Relaxed structures: VAu6Ag

One point defect at a time was put into VAu6Ag: Au-on-V antisite; Au vacancy (next to 8 Au and 4 V); Au vacancy (next to 4 Ag and 8 Au). The perfect cell has 32 atoms. Its lattice was held, and the atoms relaxed.

VAu6Ag (P4/mmm), spin-polarized, relaxed in r2SCAN:
{"group": "P4/mmm", "cell": {"a": 4.11, "c": 8.185}, "sites": [["Ag", "1b", 0, 0, 0.5], ["Au", "1c", 0.5, 0.5, 0], ["Au", "1d", 0.5, 0.5, 0.5], ["Au", "4i", 0, 0.5, 0.2445], ["V", "1a", 0, 0, 0]]}

VAu6Ag (P4/mmm), spin-polarized, relaxed in PBEsol:
{"group": "P4/mmm", "cell": {"a": 4.07, "c": 8.063}, "sites": [["Ag", "1b", 0, 0, 0.5], ["Au", "1c", 0.5, 0.5, 0], ["Au", "1d", 0.5, 0.5, 0.5], ["Au", "4i", 0, 0.5, 0.2444], ["V", "1a", 0, 0, 0]]}

A neutral Au-on-V antisite in VAu6Ag (P4/mmm), 32-atom cell, spin-polarized, relaxed in r2SCAN:
{"group": "I4/mmm", "cell": {"a": 8.219, "c": 16.37}, "sites": [["Ag", "4d", 0, 0.5, 0.25], ["Ag", "4e", 0, 0, 0.2488], ["Au", "2a", 0, 0, 0], ["Au", "8f", 0.25, 0.25, 0.25], ["Au", "8h", 0.2477, 0.2477, 0.5], ["Au", "16n", 0, 0.2493, 0.3774], ["Au", "16n", 0, 0.2534, 0.1238], ["V", "2b", 0, 0, 0.5], ["V", "4c", 0, 0.5, 0]]}

A neutral Au-on-V antisite in VAu6Ag (P4/mmm), 32-atom cell, spin-polarized, relaxed in PBEsol:
{"group": "I4/mmm", "cell": {"a": 8.14, "c": 16.126}, "sites": [["Ag", "4d", 0, 0.5, 0.25], ["Ag", "4e", 0, 0, 0.2491], ["Au", "2a", 0, 0, 0], ["Au", "8f", 0.25, 0.25, 0.25], ["Au", "8h", 0.2467, 0.2467, 0.5], ["Au", "16n", 0, 0.2497, 0.3774], ["Au", "16n", 0, 0.2533, 0.1234], ["V", "2b", 0, 0, 0.5], ["V", "4c", 0, 0.5, 0]]}

A neutral Au vacancy (next to 8 Au and 4 V) in VAu6Ag (P4/mmm), 32-atom cell, spin-polarized, relaxed in r2SCAN:
{"group": "I4/mmm", "cell": {"a": 8.219, "c": 16.37}, "sites": [["Ag", "8f", 0.25, 0.25, 0.25], ["Au", "2a", 0, 0, 0], ["Au", "4c", 0, 0.5, 0], ["Au", "4d", 0, 0.5, 0.25], ["Au", "4e", 0, 0, 0.2516], ["Au", "16n", 0, 0.244, 0.3819], ["Au", "16n", 0, 0.251, 0.1233], ["V", "8h", 0.2474, 0.2474, 0.5]]}

A neutral Au vacancy (next to 8 Au and 4 V) in VAu6Ag (P4/mmm), 32-atom cell, spin-polarized, relaxed in PBEsol:
{"group": "I4/mmm", "cell": {"a": 8.14, "c": 16.126}, "sites": [["Ag", "8f", 0.25, 0.25, 0.25], ["Au", "2a", 0, 0, 0], ["Au", "4c", 0, 0.5, 0], ["Au", "4d", 0, 0.5, 0.25], ["Au", "4e", 0, 0, 0.252], ["Au", "16n", 0, 0.2439, 0.3826], ["Au", "16n", 0, 0.2509, 0.1232], ["V", "8h", 0.2489, 0.2489, 0.5]]}

A neutral Au vacancy (next to 4 Ag and 8 Au) in VAu6Ag (P4/mmm), 32-atom cell, spin-polarized, relaxed in r2SCAN:
{"group": "I4/mmm", "cell": {"a": 8.219, "c": 16.37}, "sites": [["Ag", "8h", 0.2434, 0.2434, 0], ["Au", "2b", 0, 0, 0.5], ["Au", "4c", 0, 0.5, 0], ["Au", "4d", 0, 0.5, 0.25], ["Au", "4e", 0, 0, 0.2491], ["Au", "16n", 0, 0.2479, 0.1262], ["Au", "16n", 0, 0.2503, 0.3727], ["V", "8f", 0.25, 0.25, 0.25]]}

A neutral Au vacancy (next to 4 Ag and 8 Au) in VAu6Ag (P4/mmm), 32-atom cell, spin-polarized, relaxed in PBEsol:
{"group": "I4/mmm", "cell": {"a": 8.14, "c": 16.126}, "sites": [["Ag", "8h", 0.243, 0.243, 0], ["Au", "2b", 0, 0, 0.5], ["Au", "4c", 0, 0.5, 0], ["Au", "4d", 0, 0.5, 0.25], ["Au", "4e", 0, 0, 0.2506], ["Au", "16n", 0, 0.2477, 0.1274], ["Au", "16n", 0, 0.2511, 0.3732], ["V", "8f", 0.25, 0.25, 0.25]]}
